Relaxed structures from a DFT study of C on B's site in BAs (F-43m)

They can include metastable forms and reference structures, such as a clean host or a free molecule. Learned potentials proposed many of the starting structures, and made any amorphous part.

A periodic cell (As27B26C, charge +1), relaxed in r2SCAN:
54
Lattice="-7.1767 0 7.1767 0 7.1767 7.1767 -7.1767 7.1767 0" pbc="T T T"
B -2.39 2.392 0.024
B -4.787 4.788 0.024
B -2.386 0.02 2.39
B -4.781 2.396 2.402
B -0.019 2.389 2.391
B -7.157 4.79 2.391
B -2.395 4.784 2.401
B -4.789 7.159 2.39
As -3.587 3.59 3.589
As -5.978 5.98 3.595
As -8.374 8.376 3.595
B -4.788 0.019 4.792
B -7.157 2.389 4.792
B -2.394 2.396 4.789
B -9.566 4.788 4.789
B -4.781 4.783 4.789
B -0.018 4.79 4.791
B -7.176 7.178 4.79
B -2.387 7.16 4.792
B -4.787 9.567 4.788
As -5.98 3.596 5.98
As -8.371 5.982 5.979
As -3.594 5.982 5.979
As -10.758 8.373 5.979
As -5.981 8.373 5.979
As -8.372 10.76 5.979
B -4.79 2.387 7.164
B -7.177 4.788 7.181
B -2.384 4.793 7.164
B -9.567 7.177 7.181
B -4.785 7.179 7.181
B -7.175 9.568 7.181
As -8.374 3.598 8.372
As -10.757 5.98 8.372
As -5.981 5.983 8.369
As -13.167 8.365 8.364
As -8.371 8.373 8.369
As -3.596 8.375 8.372
As -10.764 10.766 8.375
As -5.979 10.758 8.372
As -8.362 13.168 8.364
B -4.785 4.787 9.569
B -7.176 7.177 9.57
B -9.567 9.569 9.569
As -8.372 5.982 10.756
As -10.767 8.381 10.759
As -5.981 8.373 10.755
As -13.149 10.763 10.76
As -8.38 10.768 10.76
As -10.761 13.151 10.759
As -10.765 10.766 13.145
As -8.37 8.373 13.16
As -13.158 13.159 13.159
C -7.175 7.178 14.343

A periodic cell (As27B26C, charge -1), relaxed in r2SCAN:
54
Lattice="-7.1767 0 7.1767 0 7.1767 7.1767 -7.1767 7.1767 0" pbc="T T T"
B -2.384 2.385 0.027
B -4.792 4.795 0.026
B -4.79 2.389 2.401
As -3.587 3.59 3.589
As -5.977 5.982 3.566
As -8.376 8.373 3.566
B -4.796 0.006 4.802
B -7.17 2.379 4.804
B -9.566 4.787 4.792
B -4.789 4.788 4.79
B -0.006 4.801 4.803
B -7.176 7.178 4.776
B -2.377 7.172 4.804
B -9.562 9.568 4.789
B -4.787 9.566 4.791
As -5.969 3.586 5.975
As -8.372 5.982 5.977
As -3.583 5.971 5.975
As -10.767 8.385 5.974
As -5.981 8.373 5.978
As -8.384 10.771 5.976
C -7.167 0.008 7.176
B -7.171 4.783 7.177
B -9.571 7.183 7.177
B -4.781 7.173 7.178
B -11.959 9.573 7.188
B -7.181 9.574 7.178
B -9.572 11.958 7.192
As -13.11 8.41 8.338
As -8.424 13.118 8.347
As -8.371 3.589 8.375
As -10.764 5.984 8.376
As -5.976 5.978 8.368
As -8.376 8.377 8.369
As -3.587 8.371 8.377
As -10.765 10.766 8.368
As -5.983 10.768 8.375
B -9.563 4.791 9.578
B -11.965 7.186 9.562
B -7.176 7.178 9.571
B -14.345 9.56 9.557
B -9.569 9.575 9.579
B -11.96 11.958 9.579
B -7.186 11.97 9.561
B -9.566 14.344 9.565
As -8.376 5.98 10.762
As -10.764 8.375 10.763
As -5.977 8.376 10.76
As -13.157 10.763 10.764
As -8.37 10.767 10.766
As -10.765 13.157 10.764
As -8.368 8.364 13.154
As -10.766 10.765 13.159
As -13.158 13.172 13.151

A periodic cell (As27B26C, atomic moments summing to 0.5 μB), relaxed in r2SCAN:
54
Lattice="-7.1767 0 7.1767 0 7.1767 7.1767 -7.1767 7.1767 0" pbc="T T T"
B -2.385 2.387 0.022
B -4.79 4.792 0.022
B -2.387 0.004 2.389
B -4.785 2.392 2.399
B -0.003 2.387 2.387
B -7.173 4.792 2.387
B -2.391 4.787 2.399
B -4.788 7.175 2.389
As -3.588 3.589 3.587
As -5.978 5.981 3.582
As -8.374 8.375 3.582
B -4.792 0.012 4.797
B -7.165 2.384 4.797
B -9.566 4.788 4.79
B -4.784 4.785 4.79
B -0.011 4.795 4.797
B -7.176 7.178 4.783
B -2.383 7.167 4.797
B -9.568 9.57 4.79
B -4.786 9.567 4.79
As -5.975 3.589 5.978
As -8.371 5.983 5.978
As -3.587 5.977 5.978
As -10.765 8.379 5.978
As -5.981 8.372 5.978
As -8.378 10.766 5.978
B -7.175 4.784 7.179
B -9.569 7.18 7.179
B -4.783 7.176 7.179
B -11.962 9.569 7.183
B -7.178 9.572 7.179
B -9.567 11.964 7.183
As -8.372 3.592 8.374
As -10.762 5.983 8.374
As -5.979 5.98 8.368
As -13.136 8.391 8.353
As -8.373 8.375 8.368
As -3.59 8.372 8.373
As -10.764 10.766 8.373
As -5.981 10.763 8.374
As -8.393 13.142 8.353
B -7.176 7.178 9.57
B -9.567 9.571 9.574
B -11.961 11.961 9.574
As -8.373 5.981 10.759
As -10.766 8.378 10.761
As -5.979 8.374 10.759
As -13.154 10.763 10.762
As -8.374 10.769 10.762
As -10.763 13.154 10.762
As -8.368 8.366 13.155
As -10.764 10.766 13.152
As -13.161 13.167 13.155
C -7.176 7.178 14.344

A periodic cell (As64B63C, charge +1), relaxed in r2SCAN:
128
Lattice="-9.5689 0 9.5689 0 9.5689 9.5689 -9.5689 9.5689 0" pbc="T T T"
B -2.385 2.385 0.016
B -4.785 4.784 0.007
B -7.184 7.184 0.014
C -9.569 9.567 0.001
B -2.387 0.016 2.387
B -4.786 2.396 2.395
B -0.016 2.385 2.385
B -7.175 4.785 2.394
B -2.396 4.786 2.395
B -9.554 7.184 2.385
B -4.784 7.176 2.394
B -7.185 9.554 2.384
As -3.59 3.59 3.59
As -5.98 5.98 3.588
As -8.371 8.371 3.593
As -10.768 10.768 3.595
B -4.785 0.008 4.784
B -7.175 2.395 4.783
B -2.396 2.396 4.786
B -9.562 4.785 4.783
B -4.785 4.786 4.784
B -0.007 4.784 4.783
B -11.96 7.178 4.787
B -7.174 7.175 4.785
B -2.395 7.175 4.784
B -9.57 9.569 4.784
B -4.785 9.564 4.784
B -7.18 11.959 4.786
As -5.98 3.589 5.979
As -8.372 5.982 5.981
As -3.589 5.98 5.979
As -10.764 8.373 5.982
As -5.981 8.372 5.981
As -13.156 10.766 5.982
As -8.374 10.762 5.982
As -10.766 13.156 5.982
B -7.181 0.015 7.182
B -9.553 2.386 7.183
B -4.784 2.396 7.174
B -11.959 4.785 7.179
B -7.174 4.786 7.173
B -2.395 4.784 7.174
B -14.352 7.178 7.178
B -9.568 7.177 7.177
B -4.785 7.175 7.174
B -0.014 7.183 7.183
B -11.961 9.57 7.177
B -7.177 9.568 7.177
B -2.384 9.554 7.184
B -9.57 11.96 7.176
B -4.785 11.959 7.18
B -7.178 14.351 7.178
As -8.371 3.595 8.37
As -10.763 5.982 8.374
As -5.981 5.982 8.371
As -13.155 8.373 8.373
As -8.373 8.373 8.373
As -3.593 8.371 8.371
As -15.543 10.767 8.37
As -10.764 10.764 8.373
As -5.982 10.762 8.374
As -13.155 13.155 8.371
As -8.374 13.154 8.373
As -10.766 15.544 8.371
B -7.182 2.387 9.552
B -9.569 4.784 9.569
B -4.784 4.785 9.561
B -11.961 7.176 9.57
B -7.177 7.177 9.568
B -2.386 7.182 9.553
B -14.353 9.569 9.568
B -9.569 9.569 9.569
B -4.785 9.569 9.569
B -11.96 11.96 9.567
B -7.177 11.96 9.57
B -9.569 14.352 9.568
As -10.767 3.595 10.767
As -13.157 5.982 10.766
As -8.374 5.982 10.763
As -15.545 8.371 10.765
As -10.765 8.372 10.764
As -5.982 8.373 10.763
As -17.951 10.758 10.753
As -13.155 10.762 10.762
As -8.373 10.764 10.764
As -3.595 10.767 10.767
As -15.551 13.155 10.77
As -10.763 13.154 10.763
As -5.983 13.156 10.766
As -8.372 15.544 10.765
As -13.155 15.552 10.772
As -10.759 17.951 10.756
B -7.179 4.786 11.958
B -9.57 7.176 11.961
B -4.787 7.178 11.96
B -11.961 9.568 11.961
B -7.177 9.569 11.961
B -14.351 11.959 11.957
B -9.568 11.96 11.961
B -11.959 14.351 11.959
As -10.767 5.982 13.156
As -13.156 8.372 13.156
As -8.374 8.373 13.155
As -15.553 10.772 13.152
As -10.763 10.762 13.155
As -5.982 10.766 13.156
As -17.936 13.154 13.153
As -13.157 13.156 13.158
As -8.371 13.156 13.155
As -15.548 15.546 13.158
As -10.771 15.553 13.154
As -13.155 17.936 13.155
B -7.178 7.178 14.351
B -9.568 9.568 14.353
B -11.957 11.959 14.352
B -14.353 14.351 14.353
As -10.766 8.371 15.544
As -8.371 10.766 15.543
As -15.548 13.156 15.549
As -13.158 15.547 15.548
As -13.153 10.771 15.553
As -10.77 13.155 15.552
As -17.936 15.551 15.551
As -15.551 17.935 15.551
As -13.154 13.154 17.937
As -15.552 15.552 17.936
As -17.951 17.953 17.949
As -10.753 10.755 17.952

A periodic cell (As64B63C, atomic moments summing to 0.4 μB), relaxed in r2SCAN:
128
Lattice="-9.5689 0 9.5689 0 9.5689 9.5689 -9.5689 9.5689 0" pbc="T T T"
B -2.383 2.384 0.01
B -4.785 4.785 0.006
B -7.188 7.187 0.014
B -2.383 0.009 2.385
B -4.784 2.393 2.394
B -0.009 2.383 2.384
B -7.175 4.782 2.396
B -2.393 4.785 2.394
B -9.56 7.185 2.384
B -4.783 7.176 2.395
B -7.186 9.559 2.385
As -3.589 3.588 3.589
As -5.979 5.979 3.59
As -8.37 8.369 3.591
As -10.766 10.767 3.592
B -4.785 0.005 4.786
B -7.176 2.393 4.785
B -2.394 2.394 4.787
B -9.566 4.785 4.786
B -4.785 4.784 4.786
B -0.005 4.785 4.786
B -11.959 7.178 4.784
B -7.175 7.175 4.787
B -2.393 7.176 4.784
B -9.568 9.569 4.784
B -4.785 9.566 4.786
B -7.179 11.96 4.783
As -5.981 3.588 5.98
As -8.372 5.98 5.982
As -3.588 5.98 5.98
As -10.764 8.372 5.982
As -5.981 8.371 5.982
As -13.157 10.764 5.983
As -8.372 10.764 5.981
As -10.765 13.155 5.982
B -7.187 0.012 7.187
B -9.561 2.385 7.186
B -4.784 2.394 7.177
B -11.96 4.783 7.179
B -7.175 4.786 7.176
B -2.395 4.783 7.176
B -14.355 7.178 7.181
B -9.568 7.177 7.178
B -4.785 7.176 7.176
B -0.012 7.187 7.188
B -11.96 9.57 7.179
B -7.177 9.569 7.178
B -2.384 9.559 7.186
B -9.568 11.961 7.178
B -4.782 11.961 7.179
B -7.178 14.356 7.179
As -8.37 3.59 8.37
As -10.765 5.98 8.373
As -5.981 5.981 8.372
As -13.157 8.373 8.375
As -8.371 8.372 8.373
As -3.59 8.37 8.371
As -15.547 10.766 8.373
As -10.765 10.766 8.373
As -5.98 10.765 8.372
As -13.156 13.155 8.373
As -8.372 13.158 8.373
As -10.767 15.544 8.371
C -9.57 0.005 9.57
B -7.184 2.386 9.561
B -9.568 4.784 9.569
B -4.785 4.785 9.565
B -11.96 7.177 9.571
B -7.177 7.177 9.57
B -2.385 7.183 9.56
B -14.353 9.57 9.572
B -9.569 9.569 9.57
B -4.784 9.569 9.569
B -11.961 11.961 9.571
B -7.177 11.961 9.57
B -9.569 14.354 9.571
As -10.765 3.589 10.767
As -13.156 5.981 10.766
As -8.373 5.98 10.766
As -15.547 8.371 10.769
As -10.765 8.372 10.767
As -5.981 8.372 10.766
As -17.937 10.763 10.762
As -13.158 10.765 10.767
As -8.372 10.765 10.766
As -3.59 10.765 10.765
As -15.553 13.154 10.766
As -10.765 13.157 10.767
As -5.98 13.156 10.766
As -8.371 15.545 10.769
As -13.154 15.553 10.766
As -10.765 17.935 10.763
B -7.178 4.783 11.961
B -9.569 7.178 11.962
B -4.783 7.178 11.961
B -11.961 9.569 11.963
B -7.178 9.57 11.962
B -14.356 11.961 11.961
B -9.569 11.961 11.963
B -11.96 14.356 11.961
As -10.765 5.98 13.157
As -13.157 8.372 13.158
As -8.373 8.372 13.159
As -15.554 10.764 13.154
As -10.766 10.766 13.159
As -5.981 10.765 13.157
As -17.941 13.152 13.152
As -13.158 13.158 13.158
As -8.373 13.156 13.158
As -15.549 15.548 13.157
As -10.764 15.554 13.154
As -13.152 17.939 13.153
B -7.178 7.177 14.356
B -9.57 9.57 14.354
B -11.961 11.962 14.357
B -14.354 14.354 14.356
As -10.767 8.371 15.547
As -8.373 10.767 15.548
As -15.55 13.156 15.55
As -13.153 10.764 15.555
As -10.765 13.153 15.555
As -17.941 15.554 15.556
As -13.156 15.55 15.55
As -15.555 17.939 15.556
As -10.763 10.762 17.939
As -13.152 13.152 17.942
As -15.555 15.555 17.944
As -17.944 17.943 17.945

A periodic cell (As27B26C, charge +1), relaxed in HSE06:
54
Lattice="-7.1767 0 7.1767 0 7.1767 7.1767 -7.1767 7.1767 0" pbc="T T T"
B -2.39 2.392 0.024
B -4.787 4.788 0.024
B -2.386 0.02 2.39
B -4.781 2.396 2.402
B -0.019 2.389 2.391
B -7.157 4.79 2.391
B -2.395 4.784 2.401
B -4.789 7.159 2.39
As -3.587 3.59 3.589
As -5.978 5.98 3.595
As -8.374 8.376 3.595
B -4.788 0.019 4.792
B -7.157 2.389 4.792
B -2.394 2.396 4.789
B -9.566 4.788 4.789
B -4.781 4.783 4.789
B -0.018 4.79 4.791
B -7.176 7.178 4.79
B -2.387 7.16 4.792
B -4.787 9.567 4.788
As -5.98 3.596 5.98
As -8.371 5.982 5.979
As -3.594 5.982 5.979
As -10.758 8.373 5.979
As -5.981 8.373 5.979
As -8.372 10.76 5.979
B -4.79 2.387 7.164
B -7.177 4.788 7.181
B -2.384 4.793 7.164
B -9.567 7.177 7.181
B -4.785 7.179 7.181
B -7.175 9.568 7.181
As -8.374 3.598 8.372
As -10.757 5.98 8.372
As -5.981 5.983 8.369
As -13.167 8.365 8.364
As -8.371 8.373 8.369
As -3.596 8.375 8.372
As -10.764 10.766 8.375
As -5.979 10.758 8.372
As -8.362 13.168 8.364
B -4.785 4.787 9.569
B -7.176 7.177 9.57
B -9.567 9.569 9.569
As -8.372 5.982 10.756
As -10.767 8.381 10.759
As -5.981 8.373 10.755
As -13.149 10.763 10.76
As -8.38 10.768 10.76
As -10.761 13.151 10.759
As -10.765 10.766 13.145
As -8.37 8.373 13.16
As -13.158 13.159 13.159
C -7.175 7.178 14.343

A periodic cell (As27B26C, net moment 1 μB), relaxed in HSE06:
54
Lattice="-7.1767 0 7.1767 0 7.1767 7.1767 -7.1767 7.1767 0" pbc="T T T"
C 0.001 0.001 0.001
B -2.384 2.385 0.023
B -4.791 4.794 0.023
B -4.785 2.393 2.4
B -2.39 4.786 2.399
As -3.588 3.59 3.589
As -5.979 5.983 3.572
As -8.372 8.372 3.573
B -4.793 0.011 4.801
B -7.166 2.384 4.801
B -9.568 4.786 4.789
B -4.788 4.788 4.785
B -0.01 4.795 4.801
B -7.176 7.178 4.781
B -2.382 7.168 4.801
B -9.564 9.568 4.785
B -4.784 9.569 4.789
As -5.972 3.589 5.978
As -8.372 5.983 5.976
As -3.588 5.973 5.977
As -10.764 8.382 5.977
As -5.981 8.373 5.976
As -8.38 10.766 5.978
B -7.173 4.785 7.178
B -9.569 7.181 7.178
B -4.783 7.175 7.178
B -11.958 9.572 7.181
B -7.178 9.57 7.178
B -9.571 11.96 7.181
As -13.127 8.398 8.347
As -8.402 13.134 8.347
As -8.369 3.591 8.373
As -10.761 5.984 8.375
As -5.978 5.979 8.369
As -8.374 8.376 8.37
As -3.591 8.371 8.375
As -10.764 10.766 8.371
As -5.983 10.764 8.374
B -7.174 2.388 9.561
B -11.962 7.181 9.563
B -7.176 7.178 9.571
B -2.39 7.175 9.563
B -9.569 9.572 9.573
B -11.959 11.96 9.573
B -7.178 11.968 9.562
As -8.373 5.981 10.762
As -10.763 8.377 10.764
As -5.979 8.374 10.762
As -13.154 10.766 10.763
As -8.375 10.766 10.763
As -10.766 13.155 10.763
As -8.36 8.358 13.164
As -10.764 10.766 13.155
As -13.169 13.174 13.164

A periodic cell (As27B26C, charge -1), relaxed in HSE06:
54
Lattice="-7.1767 0 7.1767 0 7.1767 7.1767 -7.1767 7.1767 0" pbc="T T T"
B -2.38 2.381 0.024
B -4.794 4.796 0.023
C -7.17 7.182 0.012
As -3.588 3.589 3.587
As -5.979 5.983 3.558
As -8.374 8.372 3.559
B -4.796 0.005 4.803
B -7.172 2.379 4.805
B -9.567 4.787 4.792
B -4.791 4.79 4.786
B -0.004 4.803 4.808
B -7.176 7.178 4.773
B -2.377 7.172 4.805
B -9.561 9.566 4.786
B -4.785 9.57 4.793
As -5.965 3.582 5.975
As -8.372 5.983 5.976
As -3.581 5.967 5.974
As -10.771 8.388 5.974
As -5.981 8.372 5.975
As -8.388 10.774 5.976
B -7.17 4.781 7.174
B -9.572 7.184 7.176
B -4.78 7.172 7.176
B -11.956 9.574 7.193
B -7.181 9.575 7.175
B -9.575 11.956 7.195
As -13.102 8.417 8.339
As -8.433 13.111 8.348
As -8.368 3.586 8.374
As -10.767 5.986 8.376
As -5.976 5.977 8.367
As -8.376 8.379 8.367
As -3.584 8.369 8.376
As -10.765 10.765 8.371
As -5.984 10.771 8.375
B -9.562 4.791 9.574
B -11.963 7.191 9.562
B -7.176 7.178 9.571
B -14.34 9.562 9.557
B -9.569 9.573 9.579
B -4.79 9.565 9.573
B -11.96 11.958 9.579
B -7.191 11.969 9.558
B -9.568 14.34 9.564
As -8.375 5.979 10.764
As -10.764 8.375 10.766
As -5.976 8.377 10.763
As -13.158 10.766 10.767
As -8.371 10.767 10.766
As -10.765 13.157 10.765
As -8.359 8.354 13.156
As -10.763 10.766 13.163
As -13.164 13.182 13.157

A periodic cell (As27B26C, charge +1), relaxed in DD-RSH-CAM:
54
Lattice="-7.1767 0 7.1767 0 7.1767 7.1767 -7.1767 7.1767 0" pbc="T T T"
B -2.39 2.392 0.024
B -4.787 4.788 0.024
B -2.386 0.02 2.39
B -4.781 2.396 2.402
B -0.019 2.389 2.391
B -7.157 4.79 2.391
B -2.395 4.784 2.401
B -4.789 7.159 2.39
As -3.587 3.59 3.589
As -5.978 5.98 3.595
As -8.374 8.376 3.595
B -4.788 0.019 4.792
B -7.157 2.389 4.792
B -2.394 2.396 4.789
B -9.566 4.788 4.789
B -4.781 4.783 4.789
B -0.018 4.79 4.791
B -7.176 7.178 4.79
B -2.387 7.16 4.792
B -4.787 9.567 4.788
As -5.98 3.596 5.98
As -8.371 5.982 5.979
As -3.594 5.982 5.979
As -10.758 8.373 5.979
As -5.981 8.373 5.979
As -8.372 10.76 5.979
B -4.79 2.387 7.164
B -7.177 4.788 7.181
B -2.384 4.793 7.164
B -9.567 7.177 7.181
B -4.785 7.179 7.181
B -7.175 9.568 7.181
As -8.374 3.598 8.372
As -10.757 5.98 8.372
As -5.981 5.983 8.369
As -13.167 8.365 8.364
As -8.371 8.373 8.369
As -3.596 8.375 8.372
As -10.764 10.766 8.375
As -5.979 10.758 8.372
As -8.362 13.168 8.364
B -4.785 4.787 9.569
B -7.176 7.177 9.57
B -9.567 9.569 9.569
As -8.372 5.982 10.756
As -10.767 8.381 10.759
As -5.981 8.373 10.755
As -13.149 10.763 10.76
As -8.38 10.768 10.76
As -10.761 13.151 10.759
As -10.765 10.766 13.145
As -8.37 8.373 13.16
As -13.158 13.159 13.159
C -7.175 7.178 14.343

A periodic cell (As27B26C, net moment 1 μB), relaxed in DD-RSH-CAM:
54
Lattice="-7.1767 0 7.1767 0 7.1767 7.1767 -7.1767 7.1767 0" pbc="T T T"
B -2.385 2.387 0.022
B -4.79 4.792 0.022
B -2.387 0.004 2.389
B -4.785 2.392 2.399
B -0.003 2.387 2.387
B -7.173 4.792 2.387
B -2.391 4.787 2.399
B -4.788 7.175 2.389
As -3.588 3.589 3.587
As -5.978 5.981 3.582
As -8.374 8.375 3.582
B -4.792 0.012 4.797
B -7.165 2.384 4.797
B -9.566 4.788 4.79
B -4.784 4.785 4.79
B -0.011 4.795 4.797
B -7.176 7.178 4.783
B -2.383 7.167 4.797
B -9.568 9.57 4.79
B -4.786 9.567 4.79
As -5.975 3.589 5.978
As -8.371 5.983 5.978
As -3.587 5.977 5.978
As -10.765 8.379 5.978
As -5.981 8.372 5.978
As -8.378 10.766 5.978
B -7.175 4.784 7.179
B -9.569 7.18 7.179
B -4.783 7.176 7.179
B -11.962 9.569 7.183
B -7.178 9.572 7.179
B -9.567 11.964 7.183
As -8.372 3.592 8.374
As -10.762 5.983 8.374
As -5.979 5.98 8.368
As -13.136 8.391 8.353
As -8.373 8.375 8.368
As -3.59 8.372 8.373
As -10.764 10.766 8.373
As -5.981 10.763 8.374
As -8.393 13.142 8.353
B -7.176 7.178 9.57
B -9.567 9.571 9.574
B -11.961 11.961 9.574
As -8.373 5.981 10.759
As -10.766 8.378 10.761
As -5.979 8.374 10.759
As -13.154 10.763 10.762
As -8.374 10.769 10.762
As -10.763 13.154 10.762
As -8.368 8.366 13.155
As -10.764 10.766 13.152
As -13.161 13.167 13.155
C -7.176 7.178 14.344

A periodic cell (As27B26C, charge -1), relaxed in DD-RSH-CAM:
54
Lattice="-7.1767 0 7.1767 0 7.1767 7.1767 -7.1767 7.1767 0" pbc="T T T"
B -2.384 2.385 0.027
B -4.792 4.795 0.026
B -4.79 2.389 2.401
As -3.587 3.59 3.589
As -5.977 5.982 3.566
As -8.376 8.373 3.566
B -4.796 0.006 4.802
B -7.17 2.379 4.804
B -9.566 4.787 4.792
B -4.789 4.788 4.79
B -0.006 4.801 4.803
B -7.176 7.178 4.776
B -2.377 7.172 4.804
B -9.562 9.568 4.789
B -4.787 9.566 4.791
As -5.969 3.586 5.975
As -8.372 5.982 5.977
As -3.583 5.971 5.975
As -10.767 8.385 5.974
As -5.981 8.373 5.978
As -8.384 10.771 5.976
C -7.167 0.008 7.176
B -7.171 4.783 7.177
B -9.571 7.183 7.177
B -4.781 7.173 7.178
B -11.959 9.573 7.188
B -7.181 9.574 7.178
B -9.572 11.958 7.192
As -13.11 8.41 8.338
As -8.424 13.118 8.347
As -8.371 3.589 8.375
As -10.764 5.984 8.376
As -5.976 5.978 8.368
As -8.376 8.377 8.369
As -3.587 8.371 8.377
As -10.765 10.766 8.368
As -5.983 10.768 8.375
B -9.563 4.791 9.578
B -11.965 7.186 9.562
B -7.176 7.178 9.571
B -14.345 9.56 9.557
B -9.569 9.575 9.579
B -11.96 11.958 9.579
B -7.186 11.97 9.561
B -9.566 14.344 9.565
As -8.376 5.98 10.762
As -10.764 8.375 10.763
As -5.977 8.376 10.76
As -13.157 10.763 10.764
As -8.37 10.767 10.766
As -10.765 13.157 10.764
As -8.368 8.364 13.154
As -10.766 10.765 13.159
As -13.158 13.172 13.151
